Computed properties of HfTiIr2Ag2Ga2 (P-4m2)

This crystal was modelled from HfTiIr2Cu2Ga2 (P-4m2) by replacing Cu by Ag.

We optimised the atoms and lattice with plane-wave r2SCAN in our DFT code, keeping the symmetry. For comparison we relaxed it with the hybrid HSE06 (our DFT code) and PBEsol (our DFT code).

Computing times, on virtual CPUs of a shared AMD EPYC server
Method | k-points | One run
r2SCAN (our DFT code) | 9×9×6 | 2 min on 1 CPU
r2SCAN (VASP) | 9×9×6 | not given
PBEsol (our DFT code) | 9×9×6 | 72 s on 1 CPU
r2SCAN+SOC (our DFT code) | 9×9×6 | 2.1 min on 2 CPUs
HSE06 (our DFT code) | 9×9×6 | 3.1 min on 12 CPUs
PBEsol+DMFT (w2dynamics) | 10×10×6 | not given
One run is the wall time to compute the 8-atom cell from scratch, at fixed geometry with those k-points, plus any analysis of its bands, orbitals and charges, which differs between methods. DMFT's k-points and times are for primitive cells, which can have fewer atoms, and one run covers its bands and all the iterations of its loop.

HSE06 tends to make a metal's bands too wide and its moments too large, so a GGA is often nearer to measurement. The density of states is a broadened average over interpolated bands, and can be 20% or more from the value at the Fermi level itself.

The crystal is tetragonal, P-4m2 (No. 115), with a = 4.423 Å, c = 6.499 Å. Its sites are Ti 1c (1/2, 1/2, 1/2); Ag 2g (1/2, 0, 0.265); Ga 1b (1/2, 1/2, 0), 1d (0, 0, 1/2); Hf 1a (0, 0, 0); Ir 2g (0, 1/2, 0.261).

Property | r2SCAN | HSE06 | PBEsol
Formation energy (eV/atom) | −0.413 | −0.457 | −0.391
Volume per atom (Å³) | 15.89 | 15.91 | 15.65
Bulk modulus (GPa) | n/a | n/a | 182
Density of states at E_F (states/eV per atom) | 0.64 | 0.51 | 0.68
Shear modulus (GPa) | n/a | n/a | 28
Debye temperature from elasticity (K) | n/a | n/a | 199
Highest phonon at Γ (cm⁻¹) | n/a | n/a | 251

It has no band gap in r2SCAN. It has none in HSE06 either. The machine-learned potential SevenNet-l3i5 has no result, as it relaxes the parent to another structure. Dynamical mean-field theory (PBEsol+DMFT in w2dynamics; U = 3.7 eV and J = 0.57 eV on Ti d) describes the paramagnet at 600 K. Such results depend on U and J. The paramagnet is a Fermi liquid. It has a mass enhancement of 1.1 and no large unscreened d moment.

At 0 K, PBEsol finds an imaginary vibration in a supercell of 144 atoms, which may only come from too few k-points.